KNa3Mn4F12 (Pm)

The starting structure is that of KNa3Mg4F12 (Pm), with Mg replaced by Mn.

Method
VASP relaxed the atoms and the lattice in PBE+U, with PBE PAW potentials (F, Na_pv, K_sv, Mn_pv), a 520 eV cutoff, Gaussian smearing of 0.05 eV, U = 3.9 eV on Mn d and 4×3×4 k-points along the computed cell's own vectors. r2SCAN was run once at that geometry, with no U, from the same starting spins. The spins are collinear and spin–orbit coupling is left out, so no moment has an orbital part. An atom's moment is the part within a sphere round it, so the atoms' moments needn't add up to the cell's. In a test, such moments on V to Ni lay typically 0.2 to 0.4 μB from measured ordered moments. In a test, a search of spin orders like the one below ended with antiparallel spins for three in four known antiferromagnets, and with parallel ones for seven in eight ferromagnets.

Computing times, on virtual CPUs of a shared Intel Xeon server
Method | k-points | Work | Runs | Total CPU time
PBE+U (VASP) | 4×3×4 | 1 cell of 20 atoms, relaxed | 6 | 3.6 h
r2SCAN (VASP) | 4×3×4 | 1 cell of 20 atoms, fixed geometry | 1 | 95 min
A total includes any relaxation, mostly from another method's geometry, and further runs for band edges, spin states, other properties or references, whose cells and meshes can differ.

The PBE+U formation energy is against the pure elements, each relaxed by the same method but with no U on Mn. It includes the fitted corrections of Wang et al. (2021) that the Materials Project uses: −0.462 eV for each F and −1.668 eV for each Mn. In a test on known compounds, such values lay typically 0.05 eV per atom from measured enthalpies, and over 0.18 in one case of ten. It doesn't show whether the crystal is stable against other compounds.

Results
Property | Method and value
Net spin moment of the 20-atom cell | PBE+U gives 0.00 μB, r2SCAN gives 0.00 μB
Formation energy | PBE+U gives −2.986 eV/atom
Volume | PBE+U gives 13.85 Å³ per atom

In PBE+U the state given has antiparallel spins that cancel, and a gap at the computed k-points. Its spins started with sizes of 5 μB on Mn. The crystal was first relaxed from a start with parallel spins, and two other patterns of signs were then tried at that geometry. The lower lay 17 meV per atom of Mn below the first state, so it was relaxed in its turn and is the one given. The first had parallel spins, with a net moment of 20.00 μB for this cell. An order that wasn't tried may lie lower. The relaxation kept the symmetry of the atoms and their starting spins. Any distortions of under 0.02 Å were then averaged out.

Structure
The crystal is monoclinic (Pm). Its 20-atom cell in fractional coordinates:
a, b, c = 5.72, 8.235, 5.879 Å; α, β, γ = 90°, 89.75°, 90°
F 0.1865 0.307 0.191
F 0.2993 0.7216 0.7048
F 0.8009 0.8132 0.7999
F 0.6897 0.1958 0.308
F 0.8009 0.1868 0.7999
F 0.6897 0.8042 0.308
F 0.1865 0.693 0.191
F 0.2993 0.2784 0.7048
F 0.6072 0.5 0.0115
F 0.9377 0.5 0.5576
F 0.3922 0 0.9681
F 0.1088 0 0.4364
Na 0.0116 0.5 0.9529
Na 0.5043 0 0.559
Na 0.994 0 0.0407
K 0.4919 0.5 0.4604
Mn 0.0001 0.2445 0.499
Mn 0.4996 0.7538 0.0039
Mn 0.0001 0.7555 0.499
Mn 0.4996 0.2462 0.0039

Spin moments in μB, in the same order of atoms:
PBE+U: 0.00 0.00 0.00 0.00 0.00 0.00 0.00 0.00 0.00 0.00 0.00 0.00 0.00 0.00 0.00 0.00 4.66 4.66 −4.66 −4.66
r2SCAN: 0.00 0.00 0.00 0.00 0.00 0.00 0.00 0.00 0.00 0.00 0.00 0.00 0.00 0.00 0.00 0.00 4.60 4.60 −4.60 −4.60